Crystal record: YCo2P2 (I4/mmm)

The starting structure is a calculated one from the Open Quantum Materials Database.

How was it computed?
We optimised the atoms and lattice with plane-wave PBEsol in VASP, keeping the symmetry. We then ran the hybrid HSE06 (our DFT code) on the result.

Computing times, on virtual CPUs of a shared AMD EPYC server
Method | k-points | One run
PBEsol (VASP) | 10×10×10 | not given
r2SCAN-L (VASP) | 10×10×10 | not given
r2SCAN (our DFT code) | 10×10×10 | 42 s on 1 CPU
HSE06 (our DFT code) | 8×8×8 | 47 s on 6 CPUs
HSE12s (our DFT code) | 8×8×8 | 91 s on 6 CPUs
RPA@PBEsol (VASP) | n/a | not given
PBEsol+DMFT (w2dynamics) | 12×12×12 | not given
One run is the wall time to compute the 5-atom cell from scratch, at fixed geometry with those k-points, plus any analysis of its bands, orbitals and charges, which differs between methods. The RPA's time for a cell covers about twenty starts of its program, on the primitive cell and several k-meshes, which count as one run. DMFT's k-points and times are for primitive cells, which can have fewer atoms, and one run covers its bands and all the iterations of its loop.

The formation energy's elemental references include orthorhombic P. The anisotropy is the energy with the spins across an axis, as a mean over such directions, less that with them along it. Here that axis is the crystal's main axis of symmetry. It is the spin-orbit part alone, with no dipolar or shape energy, for a perfectly ordered crystal at 0 K, from the magnetic force theorem on a finer k-mesh than the one listed (in the first method, 18×18×18). In tests on 17 metals, PBEsol gave the measured sign for 16, but came within a factor of two for only 10. HSE06 tends to make a metal's bands too wide and its moments too large, so a GGA is often nearer to measurement. Bulk YCo2P2 was computed with parallel spins. At its relaxed geometry under PBEsol, one antiparallel start ends within 15 meV per magnetic atom, so the true order is left open.

Where are the atoms?
The crystal is tetragonal (I4/mmm). Its primitive cell in POSCAR format:
YCo2P2
1.0
0 -3.7867 0
-3.7867 0 0
1.8933 -1.8933 -4.6593
P Co Y
2 2 1
Direct
0.3733 0.6267 0.2535
0.6267 0.3733 0.7465
0.75 0.75 0.5
0.25 0.25 0.5
0 0 0

What is known of its stability?
At 0 K, PBEsol finds no imaginary vibration at the zone centre. The RPA's numerical error is about 5 meV per atom in a crystal with a clear gap and 15 in one without (40 in a magnetic metal), or at times three times that, so it doesn't resolve smaller differences. Its formation energies count from magnetic elements whose own energies can be 0.1 to 0.2 eV per atom off. In RPA@PBEsol (VASP), at the PBEsol geometry and so with some strain energy, this crystal's formation energy from the elements is −0.975 eV/atom.

What does the calculation predict?
Property | Method and value
Formation energy (eV/atom) | PBEsol gives −1.142
Spin moment per atom (μB) | PBEsol gives 0.24, HSE06 gives 0.35
Volume per atom (Å³) | PBEsol gives 13.36
Magnetocrystalline anisotropy (positive for an easy axis), in meV/atom | PBEsol gives 0.063

It has no band gap in PBEsol, and the states at the Fermi level are mainly Co d. It has none in HSE06 or HSE12s either. r2SCAN in our DFT code disagrees on the magnetocrystalline anisotropy (positive for an easy axis), giving 0.000 meV/atom. Dynamical mean-field theory (PBEsol+DMFT in w2dynamics; U = 7.3 eV and J = 0.88 eV on Co d; a static U of 2 eV on P p) describes the paramagnet at 600 K. Such results depend on U and J, and some true Mott insulators stay metals. The paramagnet is a Fermi liquid. It has a mass enhancement of 1.6 and no large unscreened d moment.